Relaxed structures: Ti6RhNi5

Films of Ti6RhNi5 with (100) faces were cut to different thicknesses. Each has the bulk's composition, and bare surfaces. Indices refer to the conventional cell of the ordered crystal (C2/m). The in-plane lattice was held at the bulk's, and all atoms relaxed.

The (100) surface of Ti6RhNi5 (C2/m), 6.4 Å film, relaxed in PBEsol (VASP):
12
Lattice="5.5606 0 0 0 4.4881 0 0 0 17.3833" pbc="T T F"
Ti 1.403 0.231 6.501
Ti 4.158 0.231 6.501
Ni 0 2.475 6.712
Ni 2.78 2.475 6.721
Rh 0 0.23 8.692
Ni 2.78 0.23 8.692
Ti 1.406 2.474 8.692
Ti 4.155 2.474 8.692
Ni 0 2.474 10.672
Ni 2.78 2.474 10.662
Ti 1.403 0.23 10.882
Ti 4.158 0.23 10.882

The (100) surface of Ti6RhNi5 (C2/m), 12.7 Å film, relaxed in PBEsol (VASP):
24
Lattice="5.5606 0 0 0 4.4881 0 0 0 23.7569" pbc="T T F"
Ti 1.401 0.164 6.487
Ti 4.16 0.164 6.487
Ni 0 2.396 6.751
Ni 2.78 2.409 6.771
Rh 0 0.123 8.61
Ni 2.78 0.06 8.567
Ti 1.403 2.402 8.753
Ti 4.157 2.402 8.753
Ni 2.78 2.889 10.827
Ti 1.397 0.479 10.851
Ti 4.164 0.479 10.851
Ni 0 2.892 10.851
Ni 0 0.046 12.93
Ni 2.78 0.044 12.906
Ti 1.383 2.456 12.906
Ti 4.177 2.456 12.906
Ti 1.377 0.533 15.004
Ti 4.184 0.533 15.004
Rh 2.78 2.813 15.147
Ni 0 2.875 15.19
Ni 0 0.526 16.985
Ni 2.78 0.539 17.006
Ti 1.38 2.771 17.27
Ti 4.181 2.771 17.27

The (100) surface of Ti6RhNi5 (C2/m), 19.1 Å film, relaxed in PBEsol (VASP):
36
Lattice="5.5606 0 0 0 4.4881 0 0 0 30.1305" pbc="T T F"
Ti 1.4 0.158 6.489
Ti 4.16 0.158 6.489
Ni 0 2.391 6.751
Ni 2.78 2.404 6.773
Rh 0 0.121 8.611
Ni 2.78 0.056 8.569
Ti 1.404 2.396 8.754
Ti 4.157 2.396 8.754
Ni 0 2.899 10.839
Ni 2.78 2.895 10.819
Ti 1.395 0.477 10.86
Ti 4.166 0.477 10.86
Ti 1.382 2.433 12.879
Ti 4.179 2.433 12.879
Ni 0 0.029 12.986
Ni 2.78 0.058 12.953
Ti 1.37 0.461 15.065
Ti 4.19 0.461 15.065
Ni 0 2.705 15.065
Rh 2.78 2.705 15.065
Ni 0 0.893 17.145
Ni 2.78 0.863 17.177
Ti 1.382 2.977 17.252
Ti 4.179 2.977 17.252
Ti 1.395 0.445 19.271
Ti 4.166 0.445 19.271
Ni 0 2.51 19.292
Ni 2.78 2.515 19.311
Ti 1.404 3.014 21.376
Ti 4.157 3.014 21.376
Rh 0 0.801 21.52
Ni 2.78 0.866 21.561
Ni 0 3.019 23.379
Ni 2.78 3.006 23.357
Ti 1.4 0.763 23.642
Ti 4.16 0.763 23.642
